Relaxed structures: Sb4SeTe5

In Sb4SeTe5, a fraction x of the Sb atoms was replaced by Bi. Every composition used one cell of 10 atoms with 4 of these sites, and the atoms and the lattice relaxed.

Sb4SeTe5 (C2/m), relaxed in rVV10 (our DFT code):
{"group": "C2/m", "cell": {"a": 20.488, "b": 4.343, "c": 7.517, "beta": 97.04}, "sites": [["Sb", "4i", 0.0925, 0.5, 0.1897], ["Sb", "4i", 0.0965, 0, 0.7044], ["Se", "2a", 0, 0, 0], ["Te", "2d", 0, 0.5, 0.5], ["Te", "4i", 0.1771, 0, 0.3905], ["Te", "4i", 0.183, 0.5, 0.8946]]}

Sb4SeTe5 (C2/m), relaxed in r2SCAN+D4 (our DFT code):
{"group": "C2/m", "cell": {"a": 20.816, "b": 4.243, "c": 7.343, "beta": 96.76}, "sites": [["Sb", "4i", 0.089, 0.5, 0.1876], ["Sb", "4i", 0.0935, 0, 0.7031], ["Se", "2a", 0, 0, 0], ["Te", "2d", 0, 0.5, 0.5], ["Te", "4i", 0.1709, 0, 0.3876], ["Te", "4i", 0.1775, 0.5, 0.8926]]}

Sb4SeTe5 (C2/m), relaxed in LDA (CP2K):
{"group": "C2/m", "cell": {"a": 19.846, "b": 4.227, "c": 7.316, "beta": 97.05}, "sites": [["Sb", "4i", 0.092, 0.5, 0.1887], ["Sb", "4i", 0.096, 0, 0.7054], ["Se", "2a", 0, 0, 0], ["Te", "2d", 0, 0.5, 0.5], ["Te", "4i", 0.1781, 0, 0.3906], ["Te", "4i", 0.1845, 0.5, 0.8949]]}

BiSb3SeTe5 (Cm), relaxed in r2SCAN+D3(BJ) (our DFT code):
{"group": "Cm", "cell": {"a": 20.765, "b": 4.265, "c": 7.384, "beta": 96.73}, "sites": [["Bi", "2a", 0.0921, 0, 0.7072], ["Sb", "2a", 0.0921, 0.5, 0.1884], ["Sb", "2a", 0.4032, 0.5, 0.2971], ["Sb", "2a", 0.4121, 0, 0.8119], ["Se", "2a", 0.4993, 0.5, 0.9989], ["Te", "2a", 0.1727, 0, 0.3818], ["Te", "2a", 0.18, 0.5, 0.9007], ["Te", "2a", 0.322, 0, 0.1052], ["Te", "2a", 0.3285, 0.5, 0.6135], ["Te", "2a", 0.498, 0, 0.4954]]}

BiSb3SeTe5 (Cm), relaxed in rVV10 (our DFT code):
{"group": "Cm", "cell": {"a": 20.557, "b": 4.369, "c": 7.566, "beta": 96.96}, "sites": [["Bi", "2a", 0.0946, 0, 0.7078], ["Sb", "2a", 0.0949, 0.5, 0.1908], ["Sb", "2a", 0.4011, 0.5, 0.2962], ["Sb", "2a", 0.4088, 0, 0.8104], ["Se", "2a", 0.4993, 0.5, 0.9988], ["Te", "2a", 0.1779, 0, 0.3851], ["Te", "2a", 0.1844, 0.5, 0.9008], ["Te", "2a", 0.3177, 0, 0.1037], ["Te", "2a", 0.3231, 0.5, 0.6108], ["Te", "2a", 0.4982, 0, 0.4954]]}

BiSb3SeTe5 (Cm), relaxed in r2SCAN+D4 (our DFT code):
{"group": "Cm", "cell": {"a": 20.919, "b": 4.271, "c": 7.398, "beta": 96.69}, "sites": [["Bi", "2a", 0.4085, 0.5, 0.293], ["Sb", "2a", 0.0872, 0.5, 0.188], ["Sb", "2a", 0.0965, 0, 0.7025], ["Sb", "2a", 0.4084, 0, 0.812], ["Se", "2a", 0.0007, 0, 0.0015], ["Te", "2a", 0.002, 0.5, 0.5045], ["Te", "2a", 0.1703, 0, 0.386], ["Te", "2a", 0.1769, 0.5, 0.8944], ["Te", "2a", 0.3211, 0, 0.0995], ["Te", "2a", 0.3285, 0.5, 0.6188]]}

Bi2Sb2SeTe5 (C2/m), relaxed in rVV10 (our DFT code):
{"group": "C2/m", "cell": {"a": 20.614, "b": 4.396, "c": 7.612, "beta": 96.86}, "sites": [["Bi", "4i", 0.0967, 0, 0.7078], ["Sb", "4i", 0.0936, 0.5, 0.1908], ["Se", "2a", 0, 0, 0], ["Te", "2d", 0, 0.5, 0.5], ["Te", "4i", 0.1776, 0, 0.3838], ["Te", "4i", 0.1836, 0.5, 0.9027]]}

Bi2Sb2SeTe5 (C2/m), relaxed in r2SCAN+D4 (our DFT code):
{"group": "C2/m", "cell": {"a": 20.997, "b": 4.3, "c": 7.45, "beta": 96.56}, "sites": [["Bi", "4i", 0.0941, 0, 0.7073], ["Sb", "4i", 0.0898, 0.5, 0.1886], ["Se", "2a", 0, 0, 0], ["Te", "2d", 0, 0.5, 0.5], ["Te", "4i", 0.1707, 0, 0.3795], ["Te", "4i", 0.1781, 0.5, 0.9026]]}

Bi2Sb2SeTe5 (C2/m), relaxed in LDA (CP2K):
{"group": "C2/m", "cell": {"a": 19.986, "b": 4.277, "c": 7.407, "beta": 96.88}, "sites": [["Bi", "4i", 0.097, 0, 0.7071], ["Sb", "4i", 0.0923, 0.5, 0.1891], ["Se", "2a", 0, 0, 0], ["Te", "2d", 0, 0.5, 0.5], ["Te", "4i", 0.1782, 0, 0.3828], ["Te", "4i", 0.1851, 0.5, 0.9029]]}

Bi3SbSeTe5 (Cm), relaxed in r2SCAN+D3(BJ) (our DFT code):
{"group": "Cm", "cell": {"a": 20.906, "b": 4.32, "c": 7.48, "beta": 96.79}, "sites": [["Bi", "2a", 0.0931, 0, 0.7078], ["Bi", "2a", 0.4031, 0.5, 0.2957], ["Bi", "2a", 0.4112, 0, 0.8118], ["Sb", "2a", 0.0935, 0.5, 0.1898], ["Se", "2a", 0.0019, 0, 0.9997], ["Te", "2a", 0.0007, 0.5, 0.4963], ["Te", "2a", 0.1723, 0, 0.382], ["Te", "2a", 0.1787, 0.5, 0.9008], ["Te", "2a", 0.3196, 0, 0.1034], ["Te", "2a", 0.326, 0.5, 0.6126]]}

Bi3SbSeTe5 (Cm), relaxed in rVV10 (our DFT code):
{"group": "Cm", "cell": {"a": 20.673, "b": 4.419, "c": 7.651, "beta": 97.01}, "sites": [["Bi", "2a", 0.0957, 0, 0.7082], ["Bi", "2a", 0.4013, 0.5, 0.2948], ["Bi", "2a", 0.4081, 0, 0.8103], ["Sb", "2a", 0.0961, 0.5, 0.1917], ["Se", "2a", 0.0014, 0, 0.9999], ["Te", "2a", 0.0007, 0.5, 0.4965], ["Te", "2a", 0.1775, 0, 0.3853], ["Te", "2a", 0.1833, 0.5, 0.901], ["Te", "2a", 0.3154, 0, 0.1025], ["Te", "2a", 0.3206, 0.5, 0.6099]]}

Bi3SbSeTe5 (Cm), relaxed in r2SCAN+D4 (our DFT code):
{"group": "Cm", "cell": {"a": 21.062, "b": 4.327, "c": 7.494, "beta": 96.74}, "sites": [["Bi", "2a", 0.0925, 0, 0.7077], ["Bi", "2a", 0.4035, 0.5, 0.2961], ["Bi", "2a", 0.4118, 0, 0.812], ["Sb", "2a", 0.0931, 0.5, 0.1896], ["Se", "2a", 0.0019, 0, 0.9993], ["Te", "2a", 0.0007, 0.5, 0.4964], ["Te", "2a", 0.1712, 0, 0.3814], ["Te", "2a", 0.1775, 0.5, 0.9006], ["Te", "2a", 0.3207, 0, 0.1038], ["Te", "2a", 0.3272, 0.5, 0.6132]]}

Bi4SeTe5 (C2/m), relaxed in r2SCAN+D3(BJ) (our DFT code):
{"group": "C2/m", "cell": {"a": 20.955, "b": 4.346, "c": 7.522, "beta": 96.89}, "sites": [["Bi", "4i", 0.0916, 0.5, 0.189], ["Bi", "4i", 0.0955, 0, 0.7046], ["Se", "2a", 0, 0, 0], ["Te", "2d", 0, 0.5, 0.5], ["Te", "4i", 0.174, 0, 0.3891], ["Te", "4i", 0.1799, 0.5, 0.8941]]}

Bi4SeTe5 (C2/m), relaxed in rVV10 (our DFT code):
{"group": "C2/m", "cell": {"a": 20.721, "b": 4.443, "c": 7.69, "beta": 97.12}, "sites": [["Bi", "4i", 0.0941, 0.5, 0.1904], ["Bi", "4i", 0.0977, 0, 0.7055], ["Se", "2a", 0, 0, 0], ["Te", "2d", 0, 0.5, 0.5], ["Te", "4i", 0.179, 0, 0.3913], ["Te", "4i", 0.1844, 0.5, 0.8954]]}

Bi4SeTe5 (C2/m), relaxed in rev-vdW-DF2 (VASP):
{"group": "C2/m", "cell": {"a": 20.566, "b": 4.375, "c": 7.572, "beta": 97.06}, "sites": [["Bi", "4i", 0.0934, 0.5, 0.1896], ["Bi", "4i", 0.0971, 0, 0.7059], ["Se", "2a", 0, 0, 0], ["Te", "2d", 0, 0.5, 0.5], ["Te", "4i", 0.1786, 0, 0.3912], ["Te", "4i", 0.1845, 0.5, 0.8955]]}

Bi4SeTe5 (C2/m), relaxed in r2SCAN+D4 (our DFT code):
{"group": "C2/m", "cell": {"a": 21.11, "b": 4.353, "c": 7.536, "beta": 96.85}, "sites": [["Bi", "4i", 0.091, 0.5, 0.1888], ["Bi", "4i", 0.0951, 0, 0.7043], ["Se", "2a", 0, 0, 0], ["Te", "2d", 0, 0.5, 0.5], ["Te", "4i", 0.1728, 0, 0.3886], ["Te", "4i", 0.1787, 0.5, 0.8937]]}
